Relaxed structures: CdHg2Se3

In CdHg2Se3, one Hg atom in 12 (site 2 of 2) was replaced by Zn or Ga. All runs used one cell of 36 atoms, in which the atoms and the lattice relaxed.

CdHg2Se3 (Cc), relaxed in HSE06:
{"group": "Cc", "cell": {"a": 7.546, "b": 13.069, "c": 7.552, "beta": 109.5}, "sites": [["Cd", "4a", 0.0001, 0.4166, 0.0002], ["Hg", "4a", 0.0005, 0.2507, 0.5012], ["Hg", "4a", 0.0006, 0.0831, 0.0008], ["Se", "4a", 0.3742, 0.4163, 0.1253], ["Se", "4a", 0.3762, 0.2495, 0.6256], ["Se", "4a", 0.3763, 0.0823, 0.1269]]}

CdHg2Se3 (Cc), relaxed in r2SCANh:
{"group": "Cc", "cell": {"a": 7.526, "b": 13.032, "c": 7.532, "beta": 109.51}, "sites": [["Cd", "4a", 0, 0.4165, 0.0002], ["Hg", "4a", 0.0005, 0.2509, 0.5013], ["Hg", "4a", 0.0006, 0.083, 0.0007], ["Se", "4a", 0.3738, 0.4162, 0.1251], ["Se", "4a", 0.3764, 0.2493, 0.6255], ["Se", "4a", 0.3766, 0.082, 0.1273]]}

Zn substituting for Hg (site 2 of 2) in CdHg2Se3 (Cc), 1 in 12, relaxed in r2SCAN:
36
Lattice="1.246 -6.5091 7.0909 1.2462 6.5085 7.0903 -10.0223 -0.0005 7.0879" pbc="T T T"
Hg -1.204 -1.095 3.522
Se -2.518 1.071 4.415
Hg -2.508 -3.264 7.081
Cd -6.279 -1.114 7.149
Hg -2.508 1.077 7.085
Se -3.779 3.264 7.947
Se 0 5.451 7.938
Se 0.003 -3.242 7.988
Se -3.769 -1.094 7.995
Se 0.016 1.044 7.96
Se -7.516 1.067 8.001
Zn -7.523 -3.25 10.648
Cd 0.025 1.09 10.614
Hg -3.78 3.26 10.617
Cd -3.799 -5.415 10.663
Hg 0.01 -3.246 10.669
Hg -3.81 -1.095 10.672
Cd -7.527 1.05 10.65
Se -5.177 -3.273 11.458
Se -8.681 -1.214 11.467
Se -1.263 -1.056 11.524
Se -1.251 3.242 11.5
Se -5.038 1.103 11.573
Se -8.737 3.243 11.551
Se -5.015 5.428 11.585
Hg -8.758 -5.387 14.112
Hg -5.055 -3.263 14.132
Cd -8.766 -1.115 14.122
Cd -1.264 -1.084 14.173
Hg -8.738 3.249 14.233
Hg -5.034 1.12 14.253
Se -6.29 -1.09 15.071
Se -2.504 1.067 15.101
Se -6.263 3.271 15.264
Hg -6.274 -1.05 17.743
Se -7.463 1.23 18.531

Zn substituting for Hg (site 2 of 2) in CdHg2Se3 (Cc), 1 in 12, relaxed in PBEsol:
36
Lattice="1.2374 -6.4588 7.035 1.2376 6.4584 7.0347 -9.9388 -0.0003 7.0296" pbc="T T T"
Hg -1.199 -1.088 3.495
Se -2.494 1.064 4.378
Hg -2.485 -3.24 7.028
Hg -2.487 1.072 7.027
Cd -6.226 -1.104 7.09
Se 0.006 -3.217 7.924
Se -3.735 -1.084 7.928
Se 0.015 1.038 7.898
Se -7.453 1.061 7.934
Se -3.746 3.24 7.887
Se 0.002 5.406 7.878
Cd 0.027 1.08 10.532
Hg -3.744 3.236 10.537
Cd -3.764 -5.373 10.578
Zn -7.459 -3.225 10.562
Hg 0.013 -3.22 10.581
Hg -3.776 -1.087 10.581
Cd -7.463 1.043 10.565
Se -5.126 -3.246 11.369
Se -8.613 -1.2 11.374
Se -1.252 -1.05 11.432
Se -1.238 3.217 11.412
Se -4.992 1.093 11.478
Se -8.663 3.22 11.457
Se -4.972 5.386 11.49
Hg -8.686 -5.349 14.004
Hg -5.006 -3.238 14.022
Cd -8.691 -1.103 14.01
Cd -1.251 -1.075 14.061
Hg -4.99 1.109 14.134
Hg -8.664 3.223 14.115
Se -6.234 -1.082 14.951
Se -2.482 1.06 14.98
Se -6.209 3.245 15.135
Hg -6.219 -1.041 17.601
Se -7.399 1.215 18.388

Zn substituting for Hg (site 2 of 2) in CdHg2Se3 (Cc), 1 in 12, relaxed in HSE06:
36
Lattice="1.2428 -6.5064 7.0864 1.2438 6.5064 7.0862 -10.0307 -0.0009 7.089" pbc="T T T"
Hg -1.21 -1.098 3.525
Se -2.515 1.07 4.417
Hg -2.511 -3.259 7.087
Cd -6.284 -1.112 7.14
Hg -2.512 1.08 7.084
Se -0.002 5.446 7.942
Se -0.002 -3.244 7.984
Se -3.773 -1.09 7.99
Se -7.525 1.071 7.991
Se 0.008 1.052 7.956
Se -3.784 3.258 7.953
Zn -7.532 -3.252 10.643
Cd -7.534 1.056 10.644
Cd 0.015 1.091 10.612
Hg -3.784 3.256 10.622
Cd -3.801 -5.411 10.654
Hg 0 -3.247 10.664
Hg -3.813 -1.094 10.662
Se -5.169 -3.266 11.464
Se -8.701 -1.203 11.466
Se -1.272 -1.063 11.516
Se -8.754 3.248 11.545
Se -1.26 3.246 11.502
Se -5.041 1.098 11.563
Se -5.023 5.423 11.568
Hg -8.771 -5.388 14.12
Hg -5.059 -3.26 14.136
Cd -8.778 -1.112 14.126
Cd -1.272 -1.086 14.169
Hg -5.039 1.115 14.242
Hg -8.757 3.249 14.223
Se -6.296 -1.088 15.066
Se -2.514 1.073 15.086
Se -6.278 3.263 15.236
Hg -6.283 -1.052 17.735
Se -7.48 1.212 18.537

Zn substituting for Hg (site 2 of 2) in CdHg2Se3 (Cc), 1 in 12, relaxed in r2SCANh:
36
Lattice="1.2386 -6.4869 7.0665 1.2392 6.4869 7.0664 -10.0024 -0.0006 7.0704" pbc="T T T"
Hg -1.201 -1.092 3.512
Se -2.512 1.066 4.403
Hg -2.503 -3.25 7.062
Cd -6.267 -1.111 7.124
Hg -2.507 1.072 7.066
Se 0.01 1.044 7.932
Se -3.775 3.251 7.925
Se -0.004 5.434 7.914
Se -0.002 -3.232 7.964
Se -3.765 -1.09 7.972
Se -7.503 1.065 7.974
Cd -3.793 -5.395 10.627
Zn -7.512 -3.241 10.615
Hg 0.002 -3.238 10.639
Hg -3.807 -1.092 10.64
Cd -7.515 1.051 10.617
Cd 0.015 1.087 10.579
Hg -3.776 3.246 10.587
Se -5.167 -3.26 11.426
Se -8.669 -1.207 11.433
Se -1.269 -1.055 11.484
Se -5.032 1.097 11.537
Se -8.725 3.236 11.518
Se -1.256 3.235 11.465
Se -5.009 5.408 11.543
Hg -8.746 -5.367 14.072
Hg -5.049 -3.251 14.092
Cd -8.755 -1.111 14.082
Cd -1.27 -1.081 14.128
Hg -5.027 1.116 14.21
Hg -8.729 3.241 14.192
Se -6.282 -1.086 15.024
Se -2.506 1.067 15.048
Se -6.26 3.258 15.209
Hg -6.268 -1.046 17.688
Se -7.458 1.22 18.476

Ga substituting for Hg (site 2 of 2) in CdHg2Se3 (Cc), 1 in 12, relaxed in r2SCAN:
36
Lattice="1.2479 -6.5331 7.1207 1.248 6.5322 7.1198 -10.0565 -0.0005 7.1208" pbc="T T T"
Hg -1.362 -1.097 3.47
Se -2.541 1.102 4.436
Hg -2.521 -3.285 7.097
Hg -2.54 1.063 7.111
Cd -6.297 -1.124 7.217
Hg 1.204 3.235 7.173
Se 0.018 5.491 7.931
Se -0.01 -3.245 8.024
Se -3.782 -1.116 8.031
Se 0.006 1.009 7.982
Se -7.529 1.065 8.047
Se -3.783 3.283 7.966
Cd 0.038 1.102 10.636
Hg -3.794 3.279 10.638
Cd -3.837 -5.433 10.735
Ga -7.541 -3.258 10.694
Hg 0.018 -3.245 10.715
Hg -3.784 -0.989 10.693
Cd -7.546 1.041 10.698
Se -5.224 -3.245 11.509
Se -8.741 -1.258 11.483
Se -1.26 3.232 11.543
Se -1.249 -1.042 11.577
Se -5.071 1.138 11.649
Se -8.759 3.235 11.612
Se -5.018 5.445 11.676
Hg -8.769 -5.356 14.208
Hg -5.072 -3.266 14.249
Cd -8.799 -1.147 14.17
Cd -1.265 -1.079 14.229
Hg -4.991 1.077 14.326
Se -6.33 -1.087 15.134
Se -2.494 1.069 15.201
Se -6.305 3.262 15.364
Hg -6.233 -1.131 17.798
Se -7.444 1.25 18.597

Ga substituting for Hg (site 2 of 2) in CdHg2Se3 (Cc), 1 in 12, relaxed in PBEsol:
36
Lattice="1.2401 -6.4811 7.0574 1.241 6.4807 7.0568 -9.9774 -0.001 7.0543" pbc="T T T"
Hg -1.315 -1.093 3.458
Se -2.514 1.086 4.393
Hg -2.5 -3.256 7.039
Hg -2.514 1.065 7.045
Cd -6.238 -1.107 7.142
Hg 1.206 3.215 7.104
Se 0.008 1.01 7.91
Se -3.752 3.256 7.901
Se 0.013 5.442 7.87
Se -0.008 -3.219 7.952
Se -3.746 -1.1 7.955
Se -7.475 1.057 7.966
Cd 0.027 1.09 10.543
Cd -3.793 -5.401 10.63
Ga -7.478 -3.235 10.596
Hg 0.016 -3.223 10.621
Hg -3.761 -1.007 10.601
Cd -7.479 1.045 10.597
Hg -3.759 3.252 10.554
Se -5.158 -3.228 11.412
Se -8.673 -1.228 11.384
Se -1.248 3.21 11.443
Se -1.244 -1.042 11.47
Se -5.022 1.122 11.536
Se -8.693 3.216 11.499
Se -4.98 5.399 11.559
Hg -8.709 -5.327 14.085
Hg -5.026 -3.243 14.122
Cd -8.725 -1.132 14.052
Cd -1.255 -1.072 14.102
Hg -4.959 1.072 14.192
Se -6.272 -1.079 14.997
Se -2.475 1.064 15.054
Se -6.251 3.238 15.199
Hg -6.196 -1.103 17.645
Se -7.4 1.225 18.438

Ga substituting for Hg (site 2 of 2) in CdHg2Se3 (Cc), 1 in 12, relaxed in HSE06:
36
Lattice="1.244 -6.5329 7.1164 1.2454 6.5321 7.1154 -10.0773 -0.0016 7.1248" pbc="T T T"
Hg -1.339 -1.104 3.487
Se -2.54 1.093 4.433
Hg -2.529 -3.277 7.107
Hg -2.542 1.076 7.106
Cd -6.305 -1.115 7.208
Hg 1.211 3.244 7.162
Se 0.006 5.481 7.941
Se -0.016 -3.25 8.017
Se -3.788 -1.105 8.025
Se 0.001 1.026 7.974
Se -7.553 1.07 8.039
Se -3.8 3.277 7.975
Cd 0.015 1.103 10.633
Cd -3.842 -5.444 10.718
Ga -7.561 -3.263 10.694
Hg -0.001 -3.251 10.705
Hg -3.802 -1.009 10.685
Cd -7.558 1.055 10.695
Hg -3.801 3.275 10.65
Se -5.236 -3.252 11.512
Se -8.754 -1.252 11.488
Se -1.272 3.241 11.547
Se -1.268 -1.054 11.564
Se -5.077 1.127 11.639
Se -8.791 3.245 11.608
Se -5.041 5.438 11.657
Hg -8.804 -5.375 14.226
Hg -5.088 -3.268 14.249
Cd -8.82 -1.142 14.187
Cd -1.285 -1.083 14.222
Hg -5.017 1.07 14.314
Se -6.341 -1.09 15.137
Se -2.517 1.077 15.177
Se -6.322 3.26 15.351
Hg -6.269 -1.119 17.802
Se -7.478 1.247 18.605
